Relaxed structures: Cs2FeBrF6

A uniaxial stress strained Cs2FeBrF6 along [110]. Positive strain is tensile. Indices refer to the conventional cell of the ordered crystal (I4/mmm). The atoms and the rest of the lattice relaxed, so that the only stress is the imposed one.

Cs2FeBrF6 (I4/mmm), spin-polarized, unstable to distortion according to a learned potential, relaxed in r2SCAN (VASP):
{"group": "I4/mmm", "cell": {"a": 7.033, "c": 8.061}, "sites": [["Br", "2b", 0, 0, 0.5], ["Cs", "4d", 0, 0.5, 0.25], ["F", "4e", 0, 0, 0.2533], ["F", "8h", 0.1898, 0.1898, 0], ["Fe", "2a", 0, 0, 0]]}

Cs2FeBrF6 (I4/mmm), spin-polarized, unstable to distortion according to a learned potential, relaxed in PBEsol (GPAW):
{"group": "I4/mmm", "cell": {"a": 7.007, "c": 8.083}, "sites": [["Br", "2b", 0, 0, 0.5], ["Cs", "4d", 0, 0.5, 0.25], ["F", "4e", 0, 0, 0.2531], ["F", "8h", 0.1919, 0.1919, 0], ["Fe", "2a", 0, 0, 0]]}

Cs2FeBrF6 (I4/mmm), spin-polarized, unstable to distortion according to a learned potential, relaxed in HSE06 (VASP):
{"group": "I4/mmm", "cell": {"a": 7.154, "c": 8.079}, "sites": [["Br", "2b", 0, 0, 0.5], ["Cs", "4d", 0, 0.5, 0.25], ["F", "4e", 0, 0, 0.2565], ["F", "8h", 0.1867, 0.1867, 0], ["Fe", "2a", 0, 0, 0]]}

Cs2FeBrF6 (I4/mmm), spin-polarized, unstable to distortion according to a learned potential, relaxed in LDA+U (SIESTA):
{"group": "I4/mmm", "cell": {"a": 6.764, "c": 7.981}, "sites": [["Br", "2b", 0, 0, 0.5], ["Cs", "4d", 0, 0.5, 0.25], ["F", "4e", 0, 0, 0.2513], ["F", "8h", 0.1962, 0.1962, 0], ["Fe", "2a", 0, 0, 0]]}

Cs2FeBrF6 (I4/mmm), -2.4% uniaxial strain along [110], spin-polarized, relaxed in r2SCAN (VASP):
{"group": "Fmmm", "cell": {"a": 8.074, "b": 9.707, "c": 10.011}, "sites": [["Br", "4b", 0, 0, 0.5], ["Cs", "8f", 0.25, 0.25, 0.25], ["F", "8g", 0.2466, 0, 0.5], ["F", "8h", 0, 0.1933, 0], ["F", "8i", 0, 0, 0.1892], ["Fe", "4a", 0, 0, 0]]}

Cs2FeBrF6 (I4/mmm), -2.4% uniaxial strain along [110], spin-polarized, relaxed in PBEsol (GPAW):
{"group": "Fmmm", "cell": {"a": 8.094, "b": 9.672, "c": 9.975}, "sites": [["Br", "4b", 0, 0, 0.5], ["Cs", "8f", 0.25, 0.25, 0.25], ["F", "8g", 0.2468, 0, 0.5], ["F", "8h", 0, 0.1953, 0], ["F", "8i", 0, 0, 0.1913], ["Fe", "4a", 0, 0, 0]]}

Cs2FeBrF6 (I4/mmm), -2.4% uniaxial strain along [110], spin-polarized, relaxed in HSE06 (VASP):
{"group": "Fmmm", "cell": {"a": 8.09, "b": 9.875, "c": 10.188}, "sites": [["Br", "4b", 0, 0, 0.5], ["Cs", "8f", 0.25, 0.25, 0.25], ["F", "8g", 0.2434, 0, 0.5], ["F", "8h", 0, 0.1902, 0], ["F", "8i", 0, 0, 0.186], ["Fe", "4a", 0, 0, 0]]}

Cs2FeBrF6 (I4/mmm), -2.4% uniaxial strain along [110], spin-polarized, relaxed in LDA+U (SIESTA):
{"group": "Fmmm", "cell": {"a": 7.996, "b": 9.336, "c": 9.631}, "sites": [["Br", "4b", 0, 0, 0.5], ["Cs", "8f", 0.25, 0.25, 0.25], ["F", "8g", 0.2486, 0, 0.5], ["F", "8h", 0, 0.1994, 0], ["F", "8i", 0, 0, 0.1956], ["Fe", "4a", 0, 0, 0]]}

Cs2FeBrF6 (I4/mmm), -1.2% uniaxial strain along [110], spin-polarized, relaxed in r2SCAN (VASP):
{"group": "Fmmm", "cell": {"a": 8.067, "b": 9.827, "c": 9.978}, "sites": [["Br", "4b", 0, 0, 0.5], ["Cs", "8f", 0.25, 0.25, 0.25], ["F", "8g", 0.2466, 0, 0.5], ["F", "8h", 0, 0.1916, 0], ["F", "8i", 0, 0, 0.1895], ["Fe", "4a", 0, 0, 0]]}

Cs2FeBrF6 (I4/mmm), -1.2% uniaxial strain along [110], spin-polarized, relaxed in PBEsol (GPAW):
{"group": "Fmmm", "cell": {"a": 8.088, "b": 9.791, "c": 9.941}, "sites": [["Br", "4b", 0, 0, 0.5], ["Cs", "8f", 0.25, 0.25, 0.25], ["F", "8g", 0.2468, 0, 0.5], ["F", "8h", 0, 0.1936, 0], ["F", "8i", 0, 0, 0.1916], ["Fe", "4a", 0, 0, 0]]}

Cs2FeBrF6 (I4/mmm), -1.2% uniaxial strain along [110], spin-polarized, relaxed in LDA+U (SIESTA):
{"group": "Fmmm", "cell": {"a": 7.988, "b": 9.451, "c": 9.597}, "sites": [["Br", "4b", 0, 0, 0.5], ["Cs", "8f", 0.25, 0.25, 0.25], ["F", "8g", 0.2486, 0, 0.5], ["F", "8h", 0, 0.1978, 0], ["F", "8i", 0, 0, 0.1959], ["Fe", "4a", 0, 0, 0]]}

Cs2FeBrF6 (I4/mmm), +1.2% uniaxial strain along [110], spin-polarized, relaxed in r2SCAN (VASP):
{"group": "Fmmm", "cell": {"a": 8.055, "b": 9.916, "c": 10.065}, "sites": [["Br", "4b", 0, 0, 0.5], ["Cs", "8f", 0.25, 0.25, 0.25], ["F", "8g", 0.2467, 0, 0.5], ["F", "8h", 0, 0.1901, 0], ["F", "8i", 0, 0, 0.1882], ["Fe", "4a", 0, 0, 0]]}

Cs2FeBrF6 (I4/mmm), +1.2% uniaxial strain along [110], spin-polarized, relaxed in PBEsol (GPAW):
{"group": "Fmmm", "cell": {"a": 8.078, "b": 9.878, "c": 10.029}, "sites": [["Br", "4b", 0, 0, 0.5], ["Cs", "8f", 0.25, 0.25, 0.25], ["F", "8g", 0.2469, 0, 0.5], ["F", "8h", 0, 0.1922, 0], ["F", "8i", 0, 0, 0.1902], ["Fe", "4a", 0, 0, 0]]}

Cs2FeBrF6 (I4/mmm), +1.2% uniaxial strain along [110], spin-polarized, relaxed in HSE06 (VASP):
{"group": "Fmmm", "cell": {"a": 8.074, "b": 10.086, "c": 10.239}, "sites": [["Br", "4b", 0, 0, 0.5], ["Cs", "8f", 0.25, 0.25, 0.25], ["F", "8g", 0.2435, 0, 0.5], ["F", "8h", 0, 0.1871, 0], ["F", "8i", 0, 0, 0.185], ["Fe", "4a", 0, 0, 0]]}

Cs2FeBrF6 (I4/mmm), +1.2% uniaxial strain along [110], spin-polarized, relaxed in LDA+U (SIESTA):
{"group": "Fmmm", "cell": {"a": 7.974, "b": 9.534, "c": 9.68}, "sites": [["Br", "4b", 0, 0, 0.5], ["Cs", "8f", 0.25, 0.25, 0.25], ["F", "8g", 0.2488, 0, 0.5], ["F", "8h", 0, 0.1965, 0], ["F", "8i", 0, 0, 0.1946], ["Fe", "4a", 0, 0, 0]]}

Cs2FeBrF6 (I4/mmm), +2.4% uniaxial strain along [110], spin-polarized, relaxed in r2SCAN (VASP):
{"group": "Fmmm", "cell": {"a": 8.05, "b": 9.889, "c": 10.185}, "sites": [["Br", "4b", 0, 0, 0.5], ["Cs", "8f", 0.25, 0.25, 0.25], ["F", "8g", 0.2468, 0, 0.5], ["F", "8h", 0, 0.1904, 0], ["F", "8i", 0, 0, 0.1865], ["Fe", "4a", 0, 0, 0]]}

Cs2FeBrF6 (I4/mmm), +2.4% uniaxial strain along [110], spin-polarized, relaxed in PBEsol (GPAW):
{"group": "Fmmm", "cell": {"a": 8.074, "b": 9.85, "c": 10.147}, "sites": [["Br", "4b", 0, 0, 0.5], ["Cs", "8f", 0.25, 0.25, 0.25], ["F", "8g", 0.2469, 0, 0.5], ["F", "8h", 0, 0.1925, 0], ["F", "8i", 0, 0, 0.1885], ["Fe", "4a", 0, 0, 0]]}

Cs2FeBrF6 (I4/mmm), +2.4% uniaxial strain along [110], spin-polarized, relaxed in HSE06 (VASP):
{"group": "Fmmm", "cell": {"a": 8.069, "b": 10.054, "c": 10.361}, "sites": [["Br", "4b", 0, 0, 0.5], ["Cs", "8f", 0.25, 0.25, 0.25], ["F", "8g", 0.2436, 0, 0.5], ["F", "8h", 0, 0.1874, 0], ["F", "8i", 0, 0, 0.1833], ["Fe", "4a", 0, 0, 0]]}

Cs2FeBrF6 (I4/mmm), +2.4% uniaxial strain along [110], spin-polarized, relaxed in LDA+U (SIESTA):
{"group": "Fmmm", "cell": {"a": 7.968, "b": 9.512, "c": 9.795}, "sites": [["Br", "4b", 0, 0, 0.5], ["Cs", "8f", 0.25, 0.25, 0.25], ["F", "8g", 0.2488, 0, 0.5], ["F", "8h", 0, 0.1967, 0], ["F", "8i", 0, 0, 0.1929], ["Fe", "4a", 0, 0, 0]]}

Cs2FeBrF6 (I4/mmm), +2.4% uniaxial strain along [110], other dimensions held, spin-polarized, relaxed in r2SCAN (VASP):
{"group": "Fmmm", "cell": {"a": 8.061, "b": 9.946, "c": 10.185}, "sites": [["Br", "4b", 0, 0, 0.5], ["Cs", "8f", 0.25, 0.25, 0.25], ["F", "8g", 0.2466, 0, 0.5], ["F", "8h", 0, 0.1895, 0], ["F", "8i", 0, 0, 0.1864], ["Fe", "4a", 0, 0, 0]]}

Cs2FeBrF6 (I4/mmm), +2.4% uniaxial strain along [110], other dimensions held, spin-polarized, relaxed in PBEsol (GPAW):
{"group": "Fmmm", "cell": {"a": 8.083, "b": 9.91, "c": 10.147}, "sites": [["Br", "4b", 0, 0, 0.5], ["Cs", "8f", 0.25, 0.25, 0.25], ["F", "8g", 0.2468, 0, 0.5], ["F", "8h", 0, 0.1916, 0], ["F", "8i", 0, 0, 0.1884], ["Fe", "4a", 0, 0, 0]]}

Cs2FeBrF6 (I4/mmm), +2.4% uniaxial strain along [110], other dimensions held, spin-polarized, relaxed in HSE06 (VASP):
{"group": "Fmmm", "cell": {"a": 8.079, "b": 10.118, "c": 10.361}, "sites": [["Br", "4b", 0, 0, 0.5], ["Cs", "8f", 0.25, 0.25, 0.25], ["F", "8g", 0.2434, 0, 0.5], ["F", "8h", 0, 0.1864, 0], ["F", "8i", 0, 0, 0.1831], ["Fe", "4a", 0, 0, 0]]}

Cs2FeBrF6 (I4/mmm), +2.4% uniaxial strain along [110], other dimensions held, spin-polarized, relaxed in LDA+U (SIESTA):
{"group": "Fmmm", "cell": {"a": 7.98, "b": 9.566, "c": 9.795}, "sites": [["Br", "4b", 0, 0, 0.5], ["Cs", "8f", 0.25, 0.25, 0.25], ["F", "8g", 0.2487, 0, 0.5], ["F", "8h", 0, 0.1959, 0], ["F", "8i", 0, 0, 0.1928], ["Fe", "4a", 0, 0, 0]]}
